Relaxed structures: Ti2O3

The amount of Zr in Ti2O3 was varied, by putting it in place of one Ti atom in cells of 40 and 10 atoms. In each cell the atoms and the lattice relaxed.

Ti2O3 (R-3c), relaxed in LAK (VASP):
{"group": "R-3c", "cell": {"a": 5.179, "c": 13.772}, "sites": [["O", "18e", 0, 0.315, 0.25], ["Ti", "12c", 0, 0, 0.1557]]}

Zr substituting for Ti in Ti2O3 (R-3c), 6.25% Zr, relaxed in PBE (VASP):
{"group": "R3", "cell": {"a": 10.263, "c": 14.095}, "sites": [["O", "9b", 0.0008, 0.1558, 0.7496], ["O", "9b", 0.001, 0.3444, 0.2503], ["O", "9b", 0.0086, 0.1756, 0.0834], ["O", "9b", 0.0106, 0.8335, 0.5827], ["O", "9b", 0.0123, 0.6772, 0.0829], ["O", "9b", 0.1587, 0.4808, 0.0848], ["O", "9b", 0.161, 0.1556, 0.2482], ["O", "9b", 0.1688, 0.6786, 0.5835], ["Ti", "3a", 0, 0, 0.1518], ["Ti", "3a", 0, 0, 0.654], ["Ti", "3a", 0, 0, 0.8432], ["Ti", "9b", 0.0011, 0.5015, 0.3451], ["Ti", "9b", 0.0033, 0.5029, 0.846], ["Ti", "9b", 0.0085, 0.5032, 0.6546], ["Ti", "9b", 0.1678, 0.831, 0.4892], ["Zr", "3a", 0, 0, 0.3504]]}

Zr substituting for Ti in Ti2O3 (R-3c), 25% Zr, relaxed in PBE (VASP):
10
Lattice="2.6088 -4.5186 0 -2.6088 -4.5186 0 0 3.0124 -4.7474" pbc="T T T"
Zr 0 -3.012 -4.515
O 1.023 -4.588 -3.552
O -1.876 -3.11 -3.552
O 0.853 -1.339 -3.552
Ti 0 -6.025 -2.532
Ti 0 0 -2.208
O -0.803 -4.586 -1.214
O 1.764 -2.921 -1.214
O -0.961 -1.53 -1.214
Ti 0 -3.012 -0.184

Zr substituting for Ti in Ti2O3 (R-3c), 25% Zr, relaxed in LAK (VASP):
10
Lattice="2.6523 -4.594 0 -2.6523 -4.594 0 0 3.0627 -4.6415" pbc="T T T"
Zr 0 -3.063 -4.424
O 1.024 -4.66 -3.468
O -1.895 -3.15 -3.468
O 0.871 -1.378 -3.468
Ti 0 -6.125 -2.472
Ti 0 0 -2.169
O -0.829 -4.645 -1.191
O 1.785 -2.989 -1.191
O -0.956 -1.554 -1.191
Ti 0 -3.063 -0.164
